Monoclinic HfSi2Ge3 from first principles

This crystal was derived from SnSi2Ge3 (Imm2; itself made from SiGe by substitution) by rearranging the Si and Sn atoms into a pattern of space group Cm, then replacing Sn by Hf.

How was it computed?
The geometry is from PBE (420 eV cutoff) under symmetry constraints.

Computing times, on virtual CPUs of a shared Intel Xeon (Granite Rapids) server
Method | k-points | One run
PBE | 5×5×5 | 4.8 min on 1 CPU
r2SCAN | 5×5×5 | 81 s on 2 CPUs
HSEsol | 3×3×3 | 6 min on 2 CPUs
One run is the wall time to compute the 12-atom cell from scratch, at fixed geometry with those k-points, plus any analysis of its bands, orbitals and charges, which differs between methods.

An atom moved by 1.1 Å as the cell relaxed, so its bonds may not be those that it was built with. The cell's proportions changed by 38% as it relaxed. A machine-learned potential finds that this structure, once disturbed, distorts and gains at least 45 meV per atom.

Where are the atoms?
The crystal is monoclinic (Cm). Its primitive cell in POSCAR format:
HfSi2Ge3
1.0
-1.4972 5.3367 -2.9168
-1.5018 -5.3354 -2.9168
-4.5211 0.002 6.9476
Si Hf Ge
4 2 6
Direct
0.1787 0.8406 0.4697
0.7419 0.4038 0.0066
0.3775 0.7087 0.9984
0.0468 0.0394 0.9984
0.6888 0.9374 0.4176
0.2755 0.3507 0.4176
0.0902 0.5065 0.6639
0.7872 0.124 0.1355
0.4621 0.4491 0.1355
0.8446 0.7521 0.6639
0.6172 0.2791 0.6745
0.1661 0.828 0.1704

What does the calculation predict?
Property | PBE
Formation energy (eV/atom) | 0.140
Volume per atom (Å³) | 20.99
Highest TO phonon at Γ (cm⁻¹) | 387

It has no band gap in PBE. The machine-learned potential MACE-MPA-0 has no result, as it relaxes the crystal to another structure.

What is known of its stability?
At 0 K, PBE finds it unstable, with imaginary vibration at the zone centre (down to 83i cm⁻¹). In PBE it is unstable against its elements.